Hexagonal FeCuSi from first principles

FeCuSi was built from FeNiSi (P63/mmc) by replacing Ni by Cu.

Method
Our DFT code relaxed the cell in PBEsol, with our DFT code's soft PAW datasets, plane waves to 420 eV, Gaussian smearing of 0.1 eV. That geometry also served for mBEEF (VASP). A copy was also relaxed with the machine-learned potential PET-OMat-S.

Computing times, on virtual CPUs of a shared AMD EPYC server
Method | k-points | One run
PBEsol (our DFT code) | 12×12×8 | 72 s on 1 CPU
mBEEF (VASP) | 12×12×8 | not given
r2SCAN (our DFT code) | 12×12×8 | 58 s on 1 CPU
PET-OMat-S | n/a | under 1 s on 1 CPU
PBEsol+DMFT (w2dynamics) | 16×16×12 | not given
One run is the wall time to compute the 6-atom cell from scratch, at fixed geometry with those k-points, plus any analysis of its bands, orbitals and charges, which differs between methods. DMFT's k-points and times are for primitive cells, which can have fewer atoms, and one run covers its bands and all the iterations of its loop.

A machine-learned potential finds that this structure, once disturbed, distorts and gains at least 22 meV per atom. mBEEF is a meta-GGA that was fitted to molecules, solids and adsorption together. Bulk FeCuSi was computed with parallel spins. At its relaxed geometry under PBEsol, one antiparallel start ends about 50 meV per magnetic atom lower, so the moment, gap and stability given are not the ground state's.

Structure
The crystal is hexagonal (P63/mmc). Its primitive cell in JSON:
{"lattice_angstrom": [[3.9337, 0.0, 0.0], [-1.9669, 3.4067, 0.0], [0.0, 0.0, 4.9519]], "species": ["Si", "Si", "Fe", "Fe", "Cu", "Cu"], "fractional": [[0.3333, 0.6667, 0.75], [0.6667, 0.3333, 0.25], [0.0, 0.0, 0.0], [0.0, 0.0, 0.5], [0.3333, 0.6667, 0.25], [0.6667, 0.3333, 0.75]]}

Stability
At 0 K, PBEsol finds no imaginary vibration at the zone centre, though r2SCAN in our DFT code finds it unstable against strain.

Properties
Method | Formation energy (eV/atom) | Spin moment per atom (μB) | Volume per atom (Å³) | Bulk modulus (GPa)
PBEsol | −0.156 | 0.40 | 11.06 | 193
PET-OMat-S | −0.080 | n/a | 11.54 | 151
mBEEF | n/a | 0.59 | n/a | n/a

It has no band gap in PBEsol, and the states at the Fermi level are mainly Fe d. Dynamical mean-field theory (PBEsol+DMFT in w2dynamics; U = 6.6 eV and J = 0.82 eV on Fe d) describes the paramagnet at 600 K. Such results depend on U and J. The paramagnet is a metal whose quasiparticles are damped, so its mass enhancement is rough. It has a mass enhancement of 2.1 and unscreened d moments of up to 0.8 μB.